Relaxed structures: TiCoSi

In TiCoSi, one Ti atom in 9 was replaced by Nb or Hf. All runs used one cell of 27 atoms, in which the atoms and the lattice relaxed.

TiCoSi (P-62m), relaxed in r2SCAN+SOC:
{"group": "P-62m", "cell": {"a": 5.972, "c": 3.704}, "sites": [["Co", "3f", 0, 0.2423, 0], ["Si", "1b", 0, 0, 0.5], ["Si", "2c", "1/3", "2/3", 0], ["Ti", "3g", 0, 0.5644, 0.5]]}

Nb substituting for Ti in TiCoSi (P-62m), 1 in 9, relaxed in r2SCAN:
27
Lattice="2.9917 5.1836 3.7039 -5.9836 0 3.704 2.9917 -5.1836 3.7039" pbc="T T T"
Co -1.454 0 1.841
Co 0.724 -1.252 1.855
Co 0.724 1.252 1.855
Ti 1.705 -2.954 3.719
Ti -1.303 -2.268 3.705
Si -5.963 0 3.704
Ti -3.367 0 3.712
Si -0.056 0 3.702
Nb 2.554 0 3.709
Ti -1.303 2.268 3.705
Ti 1.705 2.954 3.719
Si -2.998 -1.746 5.546
Si -2.998 1.746 5.546
Si 0.002 -3.461 5.554
Si 3.008 -1.745 5.568
Co 0.727 -1.256 5.554
Co -1.455 0 5.558
Co 0.727 1.256 5.554
Si 3.008 1.745 5.568
Si 0.002 3.461 5.554
Ti -1.296 -2.248 7.392
Si 0.004 0 7.409
Ti 2.597 0 7.395
Ti -1.296 2.248 7.392
Co 0.73 -1.257 9.259
Co -1.442 0 9.268
Co 0.73 1.257 9.259

Nb substituting for Ti in TiCoSi (P-62m), 1 in 9, relaxed in PBEsol:
27
Lattice="2.984 5.1708 3.6815 -5.9683 0 3.6817 2.984 -5.1708 3.6815" pbc="T T T"
Co 0.72 -1.248 1.842
Co -1.453 0 1.832
Co 0.72 1.248 1.842
Ti 1.704 -2.948 3.696
Ti -1.296 -2.26 3.683
Si -5.957 0 3.682
Ti -3.37 0 3.69
Si -0.062 0 3.68
Nb 2.532 0 3.685
Ti -1.296 2.26 3.683
Ti 1.704 2.948 3.696
Si 0.002 -3.451 5.523
Si -2.991 -1.742 5.511
Si 3.002 -1.739 5.534
Co 0.725 -1.253 5.517
Co -1.45 0 5.532
Co 0.725 1.253 5.517
Si -2.991 1.742 5.511
Si 3.002 1.739 5.534
Si 0.002 3.451 5.523
Ti -1.289 -2.229 7.347
Ti -1.289 2.229 7.347
Si 0.018 0 7.364
Ti 2.594 0 7.352
Co 0.729 -1.253 9.208
Co -1.434 0 9.202
Co 0.729 1.253 9.208

Hf substituting for Ti in TiCoSi (P-62m), 1 in 9, relaxed in r2SCAN:
27
Lattice="2.9897 5.2099 3.7205 -5.9793 0 3.7205 2.9897 -5.2099 3.7205" pbc="T T T"
Co -1.448 0 1.827
Co 0.724 -1.255 1.868
Co 0.724 1.255 1.868
Ti 1.711 -2.98 3.747
Ti -1.305 -2.287 3.72
Si -5.929 0 3.724
Ti -3.331 0 3.743
Si -0.084 0 3.713
Hf 2.578 0 3.729
Ti -1.305 2.287 3.72
Ti 1.711 2.98 3.747
Si 0.001 -3.49 5.574
Si -2.994 -1.782 5.562
Si 3.014 -1.775 5.611
Co 0.716 -1.267 5.578
Co -1.458 0 5.569
Co 0.716 1.267 5.578
Si -2.994 1.782 5.562
Si 3.014 1.775 5.611
Si 0.001 3.49 5.574
Ti -1.305 -2.289 7.419
Si -0.032 0 7.439
Ti 2.58 0 7.415
Ti -1.305 2.289 7.419
Co 0.73 -1.252 9.291
Co -1.439 0 9.341
Co 0.73 1.252 9.291

Hf substituting for Ti in TiCoSi (P-62m), 1 in 9, relaxed in PBEsol:
27
Lattice="2.9823 5.1987 3.6949 -5.9649 0 3.6951 2.9823 -5.1987 3.6949" pbc="T T T"
Co -1.443 0 1.801
Co 0.723 -1.251 1.859
Co 0.723 1.251 1.859
Ti 1.714 -2.982 3.724
Ti -1.3 -2.278 3.693
Si -5.902 0 3.697
Ti -3.32 0 3.715
Si -0.094 0 3.686
Hf 2.561 0 3.706
Ti -1.3 2.278 3.693
Ti 1.714 2.982 3.724
Si 0.001 -3.482 5.534
Si -2.987 -1.778 5.523
Co 0.714 -1.263 5.539
Co -1.457 0 5.535
Co 0.714 1.263 5.539
Si -2.987 1.778 5.523
Si 0.001 3.482 5.534
Si 3.009 -1.771 5.575
Si 3.009 1.771 5.575
Ti -1.299 -2.28 7.367
Si -0.039 0 7.389
Ti 2.558 0 7.363
Ti -1.299 2.28 7.367
Co 0.728 -1.249 9.224
Co 0.728 1.249 9.224
Co -1.436 0 9.285

Hf substituting for Ti in TiCoSi (P-62m), 1 in 9, relaxed in r2SCAN+SOC:
27
Lattice="2.9905 5.2113 3.7185 -5.9811 0 3.7186 2.9905 -5.2113 3.7185" pbc="T T T"
Co -1.448 0 1.826
Co 0.725 -1.256 1.868
Co 0.725 1.256 1.868
Ti 1.712 -2.981 3.745
Ti -1.305 -2.287 3.717
Si -5.932 0 3.722
Ti -3.333 0 3.74
Si -0.084 0 3.711
Hf 2.577 0 3.727
Ti -1.305 2.287 3.717
Ti 1.712 2.981 3.745
Si 0.001 -3.49 5.571
Si -2.995 -1.782 5.559
Si 3.014 -1.775 5.607
Co 0.716 -1.267 5.575
Co -1.458 0 5.568
Co 0.716 1.267 5.575
Si -2.995 1.782 5.559
Si 3.014 1.775 5.607
Si 0.001 3.49 5.571
Ti -1.304 -2.287 7.416
Si -0.031 0 7.435
Ti 2.58 0 7.412
Ti -1.304 2.287 7.416
Co 0.73 -1.252 9.286
Co -1.44 0 9.335
Co 0.73 1.252 9.286
